CaNi4In2Sn (R-3m)

CaNi4In2Sn was modelled from CaPd4In2Sn (R-3m) by replacing Pd by Au, then replacing Au by Ni.

How was it computed?
We optimised the atoms and lattice with plane-wave PBEsol in our DFT code, keeping the symmetry. For comparison we relaxed it with the hybrid HSE06 (our DFT code) and the machine-learned potential PET-OMat-S.

Computing times, on virtual CPUs of a shared AMD EPYC server
Method | k-points | One run
PBEsol (our DFT code) | 8×8×8 | 90 s on 1 CPU
v2-sregTM (VASP) | 8×8×8 | not given
r2SCAN (VASP) | 8×8×8 | not given
HSE06 (our DFT code) | 7×7×7 | 43 s on 8 CPUs
PET-OMat-S | n/a | under 1 s on 1 CPU
One run is the wall time to compute the 8-atom cell from scratch, at fixed geometry with those k-points, plus any analysis of its bands, orbitals and charges, which differs between methods.

A machine-learned potential finds that this structure, once disturbed, distorts and gains at least 44 meV per atom. PBEsol: This metal's shear constants change too much with the k-mesh or smearing to give. The properties listed below are for a state with no moment on Ni. HSE06 tends to make a metal's bands too wide and its moments too large, so a GGA is often nearer to measurement. The density of states is a broadened average over interpolated bands, and can be 20% or more from the value at the Fermi level itself.

Where are the atoms?
The crystal is trigonal (R-3m). Its primitive cell in extended XYZ format, in Å:
8
Lattice="2.1724 3.7628 0 -2.1724 3.7628 0 0 -2.5085 8.1228" pbc="T T T"
Ca 0 0 0
Ni 0 0 3.143
Ni 0 5.017 4.98
Ni 0 2.509 1.611
Ni 0 2.509 6.511
In 0 0 6.111
In 0 5.017 2.012
Sn 0 2.509 4.061

What does the calculation predict?
Formation energy (eV/atom): PBEsol gives −0.150, HSE06 gives −0.181, PET-OMat-S gives −0.134
Volume per atom (Å³): PBEsol gives 16.60, HSE06 gives 16.81, PET-OMat-S gives 17.56
Bulk modulus (GPa): PBEsol gives 49, HSE06 gives 54, PET-OMat-S gives 64
Density of states at E_F (states/eV per atom): PBEsol gives 0.53, HSE06 gives 0.37

It has no band gap in PBEsol. It has none in HSE06 either. r2SCAN in our DFT code has no result, as it relaxes the parent to another structure. The hybrid HSEsol+SOC in our DFT code has no result, as it relaxes the crystal to another structure.

What is known of its stability?
At 0 K, PBEsol finds no imaginary vibration at the zone centre, though PET-OMat-S finds it unstable, with imaginary vibration in a supercell of 32 atoms (down to 32i cm⁻¹).